Relaxed structures: PdCu4

In PdCu4, one Cu atom in 32 (site 2 of 4) was replaced by Li or Zn. All runs used one cell of 40 atoms, in which the atoms and the lattice relaxed.

PdCu4 (P42/m), relaxed in r2SCAN (VASP):
{"group": "P4_2/m", "cell": {"a": 5.821, "c": 7.241}, "sites": [["Cu", "2a", 0, 0, 0], ["Cu", "2f", 0.5, 0.5, 0.25], ["Cu", "4j", 0.1906, 0.6047, 0], ["Cu", "8k", 0.097, 0.2971, 0.2494], ["Pd", "4j", 0.2085, 0.6024, 0.5]]}

Li substituting for Cu (site 2 of 4) in PdCu4 (P42/m), 1 in 32, relaxed in r2SCAN (VASP):
{"group": "I-4", "cell": {"a": 8.224, "c": 14.504}, "sites": [["Cu", "2d", 0, 0.5, 0.75], ["Cu", "4e", 0, 0, 0.1245], ["Cu", "4e", 0, 0, 0.375], ["Cu", "4f", 0, 0.5, 0.0008], ["Cu", "8g", 0.0989, 0.8018, 0.0004], ["Cu", "8g", 0.1002, 0.8033, 0.4996], ["Cu", "8g", 0.1006, 0.8069, 0.2502], ["Cu", "8g", 0.1013, 0.2931, 0.6249], ["Cu", "8g", 0.1028, 0.8027, 0.7506], ["Cu", "8g", 0.1041, 0.291, 0.124], ["Li", "2c", 0, 0.5, 0.25], ["Pd", "8g", 0.0936, 0.3052, 0.3736], ["Pd", "8g", 0.0947, 0.303, 0.8752]]}

Li substituting for Cu (site 2 of 4) in PdCu4 (P42/m), 1 in 32, relaxed in PBEsol (VASP):
{"group": "I-4", "cell": {"a": 8.189, "c": 14.4}, "sites": [["Cu", "2d", 0, 0.5, 0.75], ["Cu", "4e", 0, 0, 0.1246], ["Cu", "4e", 0, 0, 0.375], ["Cu", "4f", 0, 0.5, 0.0007], ["Cu", "8g", 0.0991, 0.8018, 0.0003], ["Cu", "8g", 0.1003, 0.803, 0.4996], ["Cu", "8g", 0.1007, 0.806, 0.2503], ["Cu", "8g", 0.1011, 0.294, 0.6249], ["Cu", "8g", 0.1024, 0.8026, 0.7505], ["Cu", "8g", 0.1036, 0.2919, 0.1241], ["Li", "2c", 0, 0.5, 0.25], ["Pd", "8g", 0.0941, 0.3045, 0.3738], ["Pd", "8g", 0.0952, 0.3026, 0.8751]]}

Zn substituting for Cu (site 2 of 4) in PdCu4 (P42/m), 1 in 32, relaxed in r2SCAN (VASP):
{"group": "I-4", "cell": {"a": 8.259, "c": 14.435}, "sites": [["Cu", "2d", 0, 0.5, 0.75], ["Cu", "4e", 0, 0, 0.1246], ["Cu", "4e", 0, 0, 0.3754], ["Cu", "4f", 0, 0.5, 0.0004], ["Cu", "8g", 0.0995, 0.8026, 0.0001], ["Cu", "8g", 0.1002, 0.8034, 0.4996], ["Cu", "8g", 0.1006, 0.807, 0.2502], ["Cu", "8g", 0.1008, 0.802, 0.7504], ["Cu", "8g", 0.1013, 0.2935, 0.6246], ["Cu", "8g", 0.104, 0.2914, 0.1243], ["Pd", "8g", 0.0944, 0.3029, 0.8754], ["Pd", "8g", 0.0946, 0.3038, 0.3742], ["Zn", "2c", 0, 0.5, 0.25]]}

Zn substituting for Cu (site 2 of 4) in PdCu4 (P42/m), 1 in 32, relaxed in PBEsol (VASP):
{"group": "I-4", "cell": {"a": 8.216, "c": 14.366}, "sites": [["Cu", "2d", 0, 0.5, 0.75], ["Cu", "4e", 0, 0, 0.1247], ["Cu", "4e", 0, 0, 0.3753], ["Cu", "4f", 0, 0.5, 0.0004], ["Cu", "8g", 0.0996, 0.8024, 0.0001], ["Cu", "8g", 0.1003, 0.8032, 0.4997], ["Cu", "8g", 0.1008, 0.8019, 0.7503], ["Cu", "8g", 0.1008, 0.8064, 0.2503], ["Cu", "8g", 0.1011, 0.2942, 0.6246], ["Cu", "8g", 0.1036, 0.292, 0.1242], ["Pd", "8g", 0.0948, 0.3026, 0.8754], ["Pd", "8g", 0.095, 0.3034, 0.3744], ["Zn", "2c", 0, 0.5, 0.25]]}
